Relaxed structures: CrB

Shear strain was applied to CrB between [001] and [010]. The strain is the decrease of the right angle between them, in hundredths of a radian. Only the atoms relaxed in the strained cells.

CrB (Cmcm), relaxed in r2SCAN-L (VASP):
{"group": "Cmcm", "cell": {"a": 2.914, "b": 7.808, "c": 2.904}, "sites": [["B", "4c", 0, 0.4352, 0.75], ["Cr", "4c", 0, 0.1459, 0.75]]}

CrB (Cmcm), relaxed in SCAN (VASP):
{"group": "Cmcm", "cell": {"a": 2.898, "b": 7.789, "c": 2.894}, "sites": [["B", "4c", 0, 0.4357, 0.75], ["Cr", "4c", 0, 0.1463, 0.75]]}

CrB (Cmcm), +0.75% shear strain between [001] and [010], relaxed in r2SCAN (our DFT code):
{"group": "C2/m", "cell": {"a": 7.795, "b": 2.904, "c": 2.902, "beta": 90.43}, "sites": [["B", "4i", 0.065, 0.5, 0.2505], ["Cr", "4i", 0.1453, 0, 0.751]]}

CrB (Cmcm), +0.75% shear strain between [001] and [010], relaxed in PBEsol (our DFT code):
{"group": "C2/m", "cell": {"a": 7.773, "b": 2.893, "c": 2.894, "beta": 90.43}, "sites": [["B", "4i", 0.0652, 0.5, 0.2505], ["Cr", "4i", 0.1454, 0, 0.7509]]}

CrB (Cmcm), +0.75% shear strain between [001] and [010], relaxed in r2SCAN-L (VASP):
{"group": "C2/m", "cell": {"a": 7.808, "b": 2.914, "c": 2.903, "beta": 90.43}, "sites": [["B", "4i", 0.0648, 0.5, 0.2505], ["Cr", "4i", 0.1459, 0, 0.751]]}

CrB (Cmcm), +0.75% shear strain between [001] and [010], relaxed in SCAN (VASP):
{"group": "C2/m", "cell": {"a": 7.79, "b": 2.898, "c": 2.894, "beta": 90.43}, "sites": [["B", "4i", 0.0643, 0.5, 0.2504], ["Cr", "4i", 0.1463, 0, 0.751]]}

CrB (Cmcm), +0.75% shear strain between [001] and [010], relaxed in HSE06 (our DFT code):
{"group": "C2/m", "cell": {"a": 7.757, "b": 2.874, "c": 2.888, "beta": 90.43}, "sites": [["B", "4i", 0.0655, 0.5, 0.2504], ["Cr", "4i", 0.1452, 0, 0.7511]]}

CrB (Cmcm), +1.5% shear strain between [001] and [010], relaxed in r2SCAN-L (VASP):
{"group": "C2/m", "cell": {"a": 7.808, "b": 2.914, "c": 2.904, "beta": 90.86}, "sites": [["B", "4i", 0.0648, 0.5, 0.2509], ["Cr", "4i", 0.1459, 0, 0.7519]]}

CrB (Cmcm), +1.5% shear strain between [001] and [010], relaxed in SCAN (VASP):
{"group": "C2/m", "cell": {"a": 7.79, "b": 2.898, "c": 2.894, "beta": 90.86}, "sites": [["B", "4i", 0.0644, 0.5, 0.2508], ["Cr", "4i", 0.1463, 0, 0.752]]}

CrB (Cmcm), +2.25% shear strain between [001] and [010], relaxed in r2SCAN (our DFT code):
{"group": "C2/m", "cell": {"a": 7.795, "b": 2.904, "c": 2.902, "beta": 91.29}, "sites": [["B", "4i", 0.0651, 0.5, 0.2514], ["Cr", "4i", 0.1452, 0, 0.7529]]}

CrB (Cmcm), +2.25% shear strain between [001] and [010], relaxed in PBEsol (our DFT code):
{"group": "C2/m", "cell": {"a": 7.773, "b": 2.893, "c": 2.894, "beta": 91.29}, "sites": [["B", "4i", 0.0653, 0.5, 0.2514], ["Cr", "4i", 0.1454, 0, 0.7527]]}

CrB (Cmcm), +2.25% shear strain between [001] and [010], relaxed in AM05 (VASP):
{"group": "C2/m", "cell": {"a": 7.771, "b": 2.889, "c": 2.894, "beta": 91.29}, "sites": [["B", "4i", 0.0653, 0.5, 0.2515], ["Cr", "4i", 0.1458, 0, 0.7529]]}

CrB (Cmcm), +2.25% shear strain between [001] and [010], relaxed in r2SCAN-L (VASP):
{"group": "C2/m", "cell": {"a": 7.809, "b": 2.914, "c": 2.904, "beta": 91.29}, "sites": [["B", "4i", 0.0648, 0.5, 0.2514], ["Cr", "4i", 0.1459, 0, 0.7529]]}

CrB (Cmcm), +2.25% shear strain between [001] and [010], relaxed in SCAN (VASP):
{"group": "C2/m", "cell": {"a": 7.79, "b": 2.898, "c": 2.894, "beta": 91.29}, "sites": [["B", "4i", 0.0644, 0.5, 0.2513], ["Cr", "4i", 0.1463, 0, 0.753]]}

CrB (Cmcm), +2.25% shear strain between [001] and [010], relaxed in HSE06 (our DFT code):
{"group": "C2/m", "cell": {"a": 7.757, "b": 2.874, "c": 2.888, "beta": 91.29}, "sites": [["B", "4i", 0.0655, 0.5, 0.2513], ["Cr", "4i", 0.1452, 0, 0.7532]]}

CrB (Cmcm), +2.25% shear strain between [001] and [010], relaxed in LDA (CP2K):
{"group": "C2/m", "cell": {"a": 7.713, "b": 2.869, "c": 2.868, "beta": 91.29}, "sites": [["B", "4i", 0.065, 0.5, 0.2514], ["Cr", "4i", 0.1456, 0, 0.7526]]}
